Relaxed structures: ZnSiSbAs

In ZnSiSbAs, every As atom was replaced by P or Bi. Each began in the structure of ZnSiSbAs, and the atoms and the lattice relaxed within its symmetry.

ZnSiSbAs (I212121), relaxed in PBEsol (VASP):
{"group": "I2_12_12_1", "cell": {"a": 5.79, "b": 5.841, "c": 11.443}, "sites": [["As", "4b", 0.25, 0.0134, 0], ["Sb", "4a", 0.2498, 0.5, 0.75], ["Si", "4c", 0, 0.25, 0.1167], ["Zn", "4c", 0, 0.25, 0.6132]]}

ZnSiSbAs (I212121), relaxed in vdW-DF3-opt2 (Quantum ESPRESSO):
{"group": "I2_12_12_1", "cell": {"a": 5.829, "b": 5.877, "c": 11.509}, "sites": [["As", "4b", 0.25, 0.4868, 0], ["Sb", "4a", 0.2493, 0, 0.75], ["Si", "4c", 0, 0.25, 0.883], ["Zn", "4c", 0, 0.25, 0.3861]]}

ZnSiSbAs (I212121), relaxed in r2SCAN0 (VASP):
{"group": "I2_12_12_1", "cell": {"a": 5.786, "b": 5.845, "c": 11.389}, "sites": [["As", "4b", 0.25, 0.0179, 0], ["Sb", "4a", 0.2448, 0.5, 0.25], ["Si", "4c", 0, 0.25, 0.1159], ["Zn", "4c", 0, 0.25, 0.6146]]}

ZnSiSbP (I212121), relaxed in vdW-DF3-opt2 (Quantum ESPRESSO):
{"group": "I2_12_12_1", "cell": {"a": 5.659, "b": 5.756, "c": 11.298}, "sites": [["P", "4b", 0.25, 0.0209, 0], ["Sb", "4a", 0.2469, 0.5, 0.75], ["Si", "4c", 0, 0.25, 0.1129], ["Zn", "4c", 0, 0.25, 0.6054]]}

ZnSiSbP (I212121), relaxed in r2SCAN0 (VASP):
{"group": "I2_12_12_1", "cell": {"a": 5.642, "b": 5.746, "c": 11.194}, "sites": [["P", "4b", 0.25, 0.0252, 0], ["Sb", "4a", 0.2476, 0.5, 0.25], ["Si", "4c", 0, 0.25, 0.112], ["Zn", "4c", 0, 0.25, 0.6072]]}

ZnSiBiSb (I212121), relaxed in vdW-DF3-opt2 (Quantum ESPRESSO):
{"group": "I2_12_12_1", "cell": {"a": 6.124, "b": 6.219, "c": 12.229}, "sites": [["Bi", "4a", 0.2418, 0, 0.75], ["Sb", "4b", 0.25, 0.4896, 0], ["Si", "4c", 0, 0.25, 0.1244], ["Zn", "4c", 0, 0.25, 0.6146]]}

ZnSiBiSb (I212121), relaxed in r2SCAN (GPAW):
{"group": "I2_12_12_1", "cell": {"a": 6.109, "b": 6.188, "c": 12.188}, "sites": [["Bi", "4a", 0.2437, 0, 0.75], ["Sb", "4b", 0.25, 0.4897, 0], ["Si", "4c", 0, 0.25, 0.1239], ["Zn", "4c", 0, 0.25, 0.6152]]}

ZnSiBiSb (I212121), relaxed in r2SCAN0 (VASP):
{"group": "I2_12_12_1", "cell": {"a": 6.08, "b": 6.15, "c": 12.124}, "sites": [["Bi", "4a", 0.2471, 0.5, 0.25], ["Sb", "4b", 0.25, 0.0129, 0], ["Si", "4c", 0, 0.25, 0.8758], ["Zn", "4c", 0, 0.25, 0.3845]]}

ZnSiBiSb (I212121), relaxed in HSE06 (VASP):
{"group": "I2_12_12_1", "cell": {"a": 6.115, "b": 6.195, "c": 12.197}, "sites": [["Bi", "4a", 0.247, 0, 0.75], ["Sb", "4b", 0.25, 0.4858, 0], ["Si", "4c", 0, 0.25, 0.1243], ["Zn", "4c", 0, 0.25, 0.6148]]}

ZnSiSbP (I212121), held on the lattice of ZnSiSbAs, relaxed in PBEsol (VASP):
{"group": "I2_12_12_1", "cell": {"a": 5.79, "b": 5.841, "c": 11.443}, "sites": [["P", "4b", 0.25, 0.0221, 0], ["Sb", "4a", 0.2499, 0.5, 0.25], ["Si", "4c", 0, 0.25, 0.1118], ["Zn", "4c", 0, 0.25, 0.6075]]}

ZnSiSbP (I212121), held on the lattice of ZnSiSbAs, relaxed in vdW-DF3-opt2 (Quantum ESPRESSO):
{"group": "I2_12_12_1", "cell": {"a": 5.829, "b": 5.877, "c": 11.51}, "sites": [["P", "4b", 0.25, 0.0222, 0], ["Sb", "4a", 0.2492, 0.5, 0.25], ["Si", "4c", 0, 0.25, 0.1122], ["Zn", "4c", 0, 0.25, 0.608]]}

ZnSiSbP (I212121), held on the lattice of ZnSiSbAs, relaxed in r2SCAN0 (VASP):
{"group": "I2_12_12_1", "cell": {"a": 5.786, "b": 5.844, "c": 11.39}, "sites": [["P", "4b", 0.25, 0.0272, 0], ["Sb", "4a", 0.2445, 0.5, 0.25], ["Si", "4c", 0, 0.25, 0.1117], ["Zn", "4c", 0, 0.25, 0.6089]]}

ZnSiSbP (I212121), held on the lattice of ZnSiSbAs, relaxed in HSE06 (VASP):
{"group": "I2_12_12_1", "cell": {"a": 5.82, "b": 5.883, "c": 11.454}, "sites": [["P", "4b", 0.25, 0.0277, 0], ["Sb", "4a", 0.2436, 0.5, 0.25], ["Si", "4c", 0, 0.25, 0.1113], ["Zn", "4c", 0, 0.25, 0.6095]]}
